Computed properties of Al4Si4As3P (Cm)

This crystal was modelled from AlSiP (P3m1) by replacing 75% of the P by As in an ordered pattern.

Our DFT code relaxed the cell in r2SCAN, with our DFT code's soft PAW datasets, plane waves to 500 eV, Gaussian smearing of 0.02 eV. That geometry also served for G0W0@r2SCAN (VASP). A copy was also relaxed with PBEsol (our DFT code).

Computing times, on virtual CPUs of a shared Intel Xeon server
Method | k-points | One run
r2SCAN (our DFT code) | 6×6×6 | 2.9 min on 2 CPUs
PBEsol (our DFT code) | 6×6×6 | 3.1 min on 1 CPU
r2SCAN+D3(BJ) (our DFT code) | 6×6×6 | 2 min on 2 CPUs
HSE06 (VASP) | 3×3×3 | not given
DD-RSH-CAM (VASP) | 3×3×3 | not given
G0W0@r2SCAN (VASP) | 4×2×4 | not given
evGW0@r2SCAN (VASP) | 4×2×4 | not given
One run is the wall time to compute the 12-atom cell from scratch, at fixed geometry with those k-points, plus any analysis of its bands, orbitals and charges, which differs between methods. One run of DD-RSH-CAM (VASP) leaves out the run for its permittivity.

The G0W0@r2SCAN gap is rough, as its basis and k-mesh aren't fully converged. The formation energy's elemental references include orthorhombic P.

The crystal is monoclinic (Cm). Its primitive cell in extended XYZ format, in Å:
12
Lattice="-3.9332 0 0 0 6.8058 0.0015 1.9666 -3.405 -9.7147" pbc="T T T"
Al 0 0.006 -0.05
Al -1.967 3.396 -0.066
Al -1.967 -1.088 -6.455
Al 0 2.22 -6.445
Si -1.967 3.393 -2.532
Si 0 0.008 -2.533
Si 0 4.538 -3.254
Si -1.967 1.131 -3.313
As -1.967 -1.127 -8.884
As 0 2.258 -8.884
As 0 4.533 -5.635
P -1.967 1.137 -5.621

At 0 K, r2SCAN finds no imaginary vibration at the zone centre.

Property | r2SCAN | G0W0@r2SCAN | PBEsol
Band gap (eV) | 1.32 | 1.67 | 0.93
Formation energy (eV/atom) | −0.372 | n/a | −0.253
Volume per atom (Å³) | 21.67 | n/a | 21.58
Mean static permittivity | 10.8 | n/a | n/a
Bulk modulus (GPa) | n/a | n/a | 80

In r2SCAN the gap is indirect; the valence edge is mainly As p and Si p; the conduction edge is mainly Al p and Si p. The self-consistent evGW0@r2SCAN in the program VASP gives a band gap of 1.61 eV.